Relaxed structures from a DFT study of interstitial K in ZnO (P63mc)

They can include metastable forms and reference structures, such as a clean host or a free molecule. Learned potentials proposed many of the starting structures, and made any amorphous part.

A periodic cell (KO36Zn36, charge +1), relaxed in r2SCAN:
73
Lattice="9.7064 0 0 4.8532 8.406 0 0 0 10.4233" pbc="T T T"
Zn 9.711 7.452 0.004
K 9.714 0.88 0.957
O 6.479 7.547 1.944
O 12.932 7.551 1.941
O 3.172 1.834 1.957
O 6.528 1.836 1.958
O 8.124 4.633 1.965
O 11.28 4.637 1.964
O 4.847 4.668 1.959
O 9.703 7.456 1.96
Zn 4.849 0.932 2.519
Zn 3.221 3.723 2.549
Zn 4.848 6.537 2.546
Zn 8.072 6.519 2.546
Zn 11.334 6.524 2.547
Zn 6.469 3.725 2.551
Zn 9.703 3.777 2.784
Zn 1.796 0.887 2.976
Zn 7.902 0.89 2.976
O 9.705 1.847 3.014
O 4.856 0.928 4.495
O 3.261 3.744 4.522
O 6.454 3.745 4.525
O 4.854 6.526 4.517
O 8.093 6.553 4.516
O 11.328 6.552 4.516
O 9.711 3.872 4.798
O 1.742 0.877 4.917
O 7.973 0.879 4.916
Zn 9.713 1.895 5.084
Zn 3.361 1.938 5.241
Zn 6.354 1.937 5.242
Zn 4.858 4.677 5.199
Zn 8.015 4.72 5.184
Zn 11.409 4.718 5.186
Zn 6.47 7.354 5.224
Zn 12.951 7.358 5.23
Zn 9.712 7.477 5.153
O 9.707 7.469 7.144
O 3.33 1.913 7.193
O 6.377 1.907 7.195
O 9.708 1.868 7.164
O 4.851 4.672 7.17
O 8.003 4.686 7.158
O 11.405 4.688 7.159
O 6.467 7.357 7.19
O 12.946 7.359 7.195
Zn 1.762 0.847 7.479
Zn 7.952 0.849 7.493
Zn 9.704 3.898 7.512
Zn 3.26 3.745 7.849
Zn 6.438 3.742 7.849
Zn 8.12 6.52 7.813
Zn 11.292 6.521 7.817
Zn 4.849 0.894 7.875
Zn 4.852 6.5 7.877
Zn 9.719 1.896 9.143
O 1.682 0.875 9.543
O 8.041 0.878 9.548
O 9.711 3.736 9.619
O 4.859 0.913 9.838
O 3.24 3.717 9.818
O 6.474 3.716 9.817
O 8.15 6.458 9.778
O 11.275 6.461 9.783
O 4.862 6.569 9.857
Zn 6.59 7.42 10.321
Zn 12.842 7.416 10.317
Zn 3.197 1.83 10.384
Zn 6.523 1.83 10.386
Zn 8.136 4.587 10.414
Zn 11.287 4.588 10.415
Zn 4.858 4.664 10.417

A periodic cell (KO70Zn70, charge +1), relaxed in r2SCAN:
141
Lattice="9.7064 5.604 -5.2116 3.2355 11.208 5.2116 11.3242 -2.802 5.2116" pbc="T T T"
K 9.696 6.542 -4.239
O 8.086 4.771 -3.264
O 11.316 4.784 -3.252
Zn 6.498 3.763 -2.612
Zn 9.704 3.793 -2.614
Zn 9.718 9.381 -2.379
Zn 7.912 6.504 -2.205
Zn 11.497 6.515 -2.202
O 9.705 7.451 -2.152
O 12.934 3.756 -0.666
O 6.457 3.723 -0.638
O 16.18 3.746 -0.642
O 9.696 3.769 -0.639
O 14.59 6.553 -0.634
O 12.955 9.343 -0.597
O 16.163 9.325 -0.579
O 14.547 12.139 -0.575
O 11.354 12.177 -0.623
O 9.723 9.49 -0.399
O 7.966 6.466 -0.296
O 11.46 6.481 -0.285
Zn 9.672 1.896 -0.054
Zn 12.978 1.893 -0.085
Zn 3.203 1.854 -0.008
Zn 6.445 1.868 0.018
Zn 17.828 4.631 -0.027
Zn 4.845 4.66 0.005
Zn 14.551 4.683 -0.028
Zn 16.221 7.448 0.007
Zn 9.708 7.498 -0.046
Zn 12.949 13.121 0.009
Zn 8.062 4.575 0.121
Zn 11.324 4.585 0.11
Zn 6.367 7.486 0.121
Zn 13.053 7.517 0.128
Zn 8.039 10.314 0.06
Zn 11.389 10.331 0.084
Zn 14.565 10.275 0.054
O 9.635 1.899 1.925
O 13.022 1.912 1.901
O 4.833 -0.916 1.968
O 3.168 1.845 1.982
O 6.445 1.876 1.989
O 16.198 1.88 1.966
O 1.581 4.622 1.994
O 4.816 4.645 1.986
O 17.859 4.627 1.966
O 14.584 4.676 1.951
O 19.467 7.408 1.986
O 9.703 7.471 1.975
O 16.226 7.455 1.99
O 8.058 10.314 2.03
O 14.572 10.283 2.036
O 17.802 10.264 1.983
O 9.724 13.111 1.953
O 12.953 13.134 1.991
O 16.17 13.096 1.982
O 8.061 4.623 2.078
O 11.324 4.6 2.071
O 6.423 7.452 2.078
O 12.991 7.492 2.09
O 11.364 10.307 2.056
Zn 11.335 1.159 2.369
Zn 11.321 6.524 2.541
Zn 9.705 9.345 2.541
Zn 17.808 12.151 2.545
Zn 4.835 0.945 2.599
Zn 8.058 0.932 2.607
Zn 14.588 0.944 2.605
Zn 3.208 3.714 2.636
Zn 13 3.75 2.641
Zn 16.186 3.743 2.597
Zn 8.096 6.531 2.579
Zn 14.61 6.524 2.615
Zn 17.837 6.501 2.604
Zn 6.493 9.314 2.631
Zn 16.197 9.326 2.608
Zn 19.417 9.298 2.564
Zn 8.127 12.184 2.624
Zn 11.331 12.188 2.598
Zn 14.558 12.166 2.609
Zn 16.148 14.972 2.568
Zn 6.418 3.726 2.664
Zn 9.68 3.727 2.683
Zn 4.82 6.491 2.667
Zn 12.955 9.357 2.679
Zn 11.319 -0.868 3.939
O 9.661 -1.909 4.344
O 11.335 0.973 4.43
O 4.9 12.116 4.363
O 11.317 6.5 4.545
O 9.697 9.327 4.536
O 19.412 9.335 4.539
O 20.971 12.11 4.538
O 17.807 12.162 4.52
O 8.12 0.901 4.581
O 14.546 0.917 4.579
O 9.703 3.687 4.641
O 12.948 3.697 4.605
O 16.155 3.72 4.572
O 8.096 6.509 4.579
O 14.579 6.489 4.584
O 17.813 6.503 4.584
O 6.52 9.302 4.602
O 16.187 9.327 4.606
O 3.242 9.407 4.605
O 8.068 12.148 4.595
O 11.298 12.169 4.57
O 14.553 12.165 4.603
O 12.936 9.328 4.667
Zn 12.941 7.399 5.141
Zn 4.951 10.244 5.141
Zn 11.275 10.296 5.144
Zn 14.568 10.284 5.144
Zn 17.83 10.307 5.122
Zn 22.548 13.024 5.119
Zn 9.738 1.816 5.228
Zn 12.925 1.832 5.233
Zn 11.325 4.65 5.194
Zn 14.549 4.638 5.244
Zn 8.089 4.654 5.21
Zn 6.493 7.429 5.215
Zn 16.189 7.431 5.162
Zn 9.719 7.461 5.151
Zn 21.021 10.244 5.188
Zn 8.125 10.275 5.204
Zn 19.393 13.095 5.205
O 12.935 7.37 7.13
O 16.184 7.387 7.146
O 9.715 7.485 7.141
O 11.245 10.308 7.122
O 17.873 10.323 7.104
O 11.328 4.625 7.173
O 14.553 4.639 7.217
O 14.571 10.29 7.169
Zn 12.78 9.236 7.542
Zn 16.358 9.249 7.568
Zn 12.936 3.699 7.823
Zn 11.284 6.485 7.767
Zn 14.558 6.509 7.824
Zn 9.668 9.336 7.805

A periodic cell (KO36Zn36, charge +1), relaxed in HSE06:
73
Lattice="9.7064 0 0 4.8532 8.406 0 0 0 10.4233" pbc="T T T"
Zn 4.858 4.656 0
Zn 9.712 7.447 0.003
K 9.707 0.878 0.962
O 12.932 7.549 1.948
O 3.176 1.835 1.953
O 6.527 1.834 1.952
O 8.124 4.633 1.966
O 11.285 4.633 1.963
O 4.853 4.667 1.967
O 6.479 7.548 1.951
O 9.706 7.461 1.96
Zn 4.851 0.934 2.523
Zn 8.081 6.522 2.55
Zn 11.331 6.522 2.548
Zn 3.227 3.723 2.558
Zn 6.475 3.722 2.559
Zn 4.85 6.538 2.552
Zn 9.705 3.78 2.791
Zn 1.797 0.893 2.979
Zn 7.912 0.895 2.969
O 9.709 1.846 2.993
O 4.857 0.93 4.498
O 3.259 3.745 4.533
O 6.451 3.744 4.534
O 4.856 6.529 4.524
O 8.092 6.549 4.52
O 11.326 6.551 4.517
O 9.71 3.871 4.801
O 1.737 0.876 4.917
O 7.977 0.875 4.906
Zn 9.709 1.896 5.064
Zn 3.355 1.932 5.233
Zn 6.361 1.929 5.234
Zn 4.856 4.679 5.2
Zn 8.017 4.714 5.183
Zn 11.402 4.718 5.181
Zn 6.472 7.355 5.228
Zn 12.946 7.358 5.227
Zn 9.71 7.478 5.153
O 3.323 1.909 7.187
O 6.383 1.91 7.187
O 9.705 1.865 7.163
O 4.854 4.669 7.177
O 8.014 4.685 7.157
O 11.399 4.685 7.157
O 6.471 7.361 7.191
O 12.943 7.362 7.191
O 9.705 7.47 7.15
Zn 1.754 0.846 7.487
Zn 7.951 0.848 7.492
Zn 9.705 3.887 7.516
Zn 8.118 6.518 7.813
Zn 11.293 6.52 7.812
Zn 4.854 0.902 7.87
Zn 3.259 3.744 7.853
Zn 6.447 3.743 7.853
Zn 4.854 6.503 7.864
Zn 9.715 1.901 9.136
O 1.668 0.878 9.555
O 8.049 0.881 9.553
O 9.711 3.733 9.625
O 4.857 0.907 9.835
O 3.237 3.72 9.824
O 6.477 3.719 9.823
O 8.138 6.469 9.783
O 11.285 6.471 9.782
O 4.856 6.556 9.848
Zn 6.57 7.418 10.322
Zn 12.852 7.421 10.32
Zn 3.2 1.831 10.374
Zn 6.518 1.831 10.373
Zn 8.135 4.594 10.41
Zn 11.285 4.596 10.408

A periodic cell (KO36Zn36, net moment 1 μB), relaxed in HSE06:
73
Lattice="9.7064 0 0 4.8532 8.406 0 0 0 10.4233" pbc="T T T"
Zn 9.709 7.449 0.002
K 9.713 0.877 0.961
O 12.936 7.55 1.947
O 3.176 1.837 1.958
O 6.532 1.837 1.958
O 8.127 4.635 1.967
O 11.288 4.636 1.966
O 4.854 4.669 1.963
O 6.48 7.548 1.95
O 9.708 7.463 1.959
Zn 4.853 0.937 2.521
Zn 8.082 6.523 2.546
Zn 11.333 6.524 2.546
Zn 3.231 3.725 2.554
Zn 6.475 3.725 2.555
Zn 4.853 6.536 2.552
Zn 9.707 3.779 2.783
Zn 1.8 0.891 2.977
Zn 7.909 0.892 2.974
O 9.71 1.845 3
O 4.856 0.931 4.499
O 3.258 3.743 4.529
O 6.452 3.742 4.531
O 4.854 6.528 4.525
O 8.091 6.551 4.517
O 11.326 6.552 4.516
O 9.71 3.866 4.795
O 1.737 0.876 4.917
O 7.973 0.875 4.913
Zn 9.708 1.892 5.072
Zn 3.355 1.933 5.239
Zn 6.36 1.932 5.24
Zn 4.856 4.677 5.2
Zn 8.017 4.716 5.177
Zn 11.403 4.717 5.179
Zn 6.472 7.356 5.227
Zn 12.947 7.357 5.23
Zn 9.71 7.479 5.151
O 9.707 7.471 7.144
O 3.323 1.91 7.193
O 6.383 1.908 7.193
O 9.706 1.868 7.17
O 4.854 4.671 7.175
O 8.013 4.687 7.15
O 11.401 4.686 7.153
O 6.471 7.359 7.19
O 12.941 7.361 7.193
Zn 1.753 0.846 7.487
Zn 7.954 0.848 7.497
Zn 9.706 3.89 7.511
Zn 8.12 6.517 7.81
Zn 11.29 6.517 7.812
Zn 4.851 0.899 7.869
Zn 3.259 3.747 7.851
Zn 6.447 3.745 7.851
Zn 4.853 6.503 7.867
Zn 9.713 1.901 9.146
O 1.668 0.877 9.551
O 8.045 0.88 9.556
O 9.708 3.736 9.618
O 4.855 0.91 9.832
O 3.236 3.717 9.82
O 6.475 3.717 9.819
O 8.141 6.464 9.778
O 11.277 6.465 9.78
O 4.855 6.562 9.85
Zn 6.577 7.415 10.323
Zn 12.843 7.416 10.321
Zn 3.196 1.83 10.38
Zn 6.515 1.831 10.38
Zn 8.135 4.592 10.413
Zn 11.284 4.592 10.411
Zn 4.857 4.659 10.422

A periodic cell (KO36Zn36, charge +1), relaxed in DD-RSH-CAM:
73
Lattice="9.7064 0 0 4.8532 8.406 0 0 0 10.4233" pbc="T T T"
Zn 4.857 4.654 -0.001
Zn 9.71 7.45 0
K 9.711 0.867 0.953
O 12.942 7.547 1.949
O 3.181 1.835 1.963
O 6.527 1.835 1.962
O 8.124 4.637 1.969
O 11.288 4.638 1.968
O 4.853 4.666 1.966
O 6.471 7.545 1.952
O 9.706 7.46 1.96
Zn 4.854 0.931 2.526
Zn 8.081 6.526 2.548
Zn 11.332 6.528 2.547
Zn 3.228 3.724 2.558
Zn 6.477 3.723 2.559
Zn 4.852 6.532 2.561
Zn 9.707 3.784 2.788
Zn 1.782 0.897 2.961
Zn 7.925 0.897 2.959
O 9.708 1.851 2.993
O 4.856 0.931 4.505
O 3.256 3.741 4.535
O 6.456 3.74 4.537
O 4.856 6.526 4.535
O 8.091 6.547 4.52
O 11.327 6.548 4.519
O 9.71 3.858 4.796
O 1.732 0.879 4.904
O 7.981 0.879 4.899
Zn 9.709 1.89 5.065
Zn 3.347 1.926 5.238
Zn 6.367 1.924 5.238
Zn 4.856 4.672 5.195
Zn 8.022 4.713 5.186
Zn 11.397 4.715 5.185
Zn 6.476 7.362 5.228
Zn 12.943 7.364 5.228
Zn 9.709 7.477 5.156
O 3.319 1.905 7.19
O 6.387 1.904 7.19
O 9.705 1.867 7.191
O 4.854 4.667 7.176
O 8.018 4.689 7.157
O 11.395 4.689 7.157
O 6.472 7.365 7.188
O 12.939 7.366 7.188
O 9.706 7.468 7.156
Zn 1.748 0.849 7.49
Zn 7.957 0.85 7.498
Zn 9.706 3.882 7.515
Zn 3.258 3.744 7.843
Zn 6.449 3.744 7.843
Zn 4.852 6.502 7.849
Zn 8.115 6.519 7.813
Zn 11.297 6.519 7.812
Zn 4.853 0.905 7.863
Zn 9.713 1.901 9.16
O 1.664 0.88 9.557
O 8.051 0.881 9.559
O 9.71 3.741 9.619
O 4.857 0.912 9.83
O 3.237 3.717 9.817
O 6.477 3.718 9.816
O 8.138 6.473 9.784
O 11.282 6.474 9.784
O 4.857 6.553 9.836
Zn 6.563 7.416 10.317
Zn 12.857 7.416 10.316
Zn 3.201 1.832 10.376
Zn 6.513 1.833 10.376
Zn 8.131 4.599 10.407
Zn 11.289 4.599 10.405

A periodic cell (KO36Zn36, net moment 1 μB), relaxed in DD-RSH-CAM:
73
Lattice="9.7064 0 0 4.8532 8.406 0 0 0 10.4233" pbc="T T T"
Zn 9.708 7.449 0.001
K 9.71 0.866 0.956
O 12.944 7.55 1.948
O 3.181 1.836 1.961
O 6.528 1.837 1.961
O 8.127 4.638 1.971
O 11.29 4.638 1.969
O 4.855 4.666 1.965
O 6.473 7.549 1.95
O 9.708 7.463 1.96
Zn 4.854 0.936 2.527
Zn 8.082 6.528 2.546
Zn 11.335 6.528 2.545
Zn 3.23 3.724 2.557
Zn 6.479 3.724 2.558
Zn 4.854 6.533 2.559
Zn 9.708 3.781 2.786
Zn 1.789 0.895 2.966
Zn 7.921 0.897 2.961
O 9.71 1.845 2.992
O 4.855 0.93 4.507
O 3.255 3.74 4.535
O 6.454 3.739 4.536
O 4.853 6.526 4.534
O 8.091 6.548 4.518
O 11.324 6.548 4.517
O 9.708 3.857 4.796
O 1.73 0.876 4.91
O 7.981 0.877 4.904
Zn 9.708 1.889 5.064
Zn 3.347 1.925 5.239
Zn 6.365 1.924 5.239
Zn 4.855 4.671 5.195
Zn 8.02 4.714 5.182
Zn 11.397 4.715 5.183
Zn 6.475 7.359 5.229
Zn 12.941 7.361 5.23
Zn 9.709 7.476 5.156
O 3.32 1.907 7.191
O 6.388 1.906 7.191
O 9.707 1.87 7.185
O 4.854 4.668 7.175
O 8.017 4.691 7.153
O 11.398 4.691 7.154
O 6.473 7.367 7.189
O 12.942 7.368 7.191
O 9.707 7.471 7.153
Zn 1.747 0.852 7.494
Zn 7.961 0.853 7.501
Zn 9.707 3.884 7.514
Zn 3.259 3.746 7.843
Zn 6.449 3.745 7.843
Zn 8.117 6.52 7.811
Zn 11.296 6.52 7.812
Zn 4.853 0.905 7.863
Zn 4.854 6.502 7.852
Zn 9.711 1.904 9.157
O 1.66 0.878 9.558
O 8.052 0.88 9.561
O 9.708 3.744 9.616
O 4.855 0.911 9.83
O 3.235 3.716 9.815
O 6.475 3.716 9.814
O 8.139 6.468 9.78
O 11.278 6.469 9.782
O 4.855 6.555 9.837
Zn 6.567 7.411 10.318
Zn 12.851 7.412 10.318
Zn 3.199 1.831 10.377
Zn 6.512 1.831 10.377
Zn 8.13 4.596 10.409
Zn 11.287 4.597 10.409
Zn 4.855 4.655 10.422
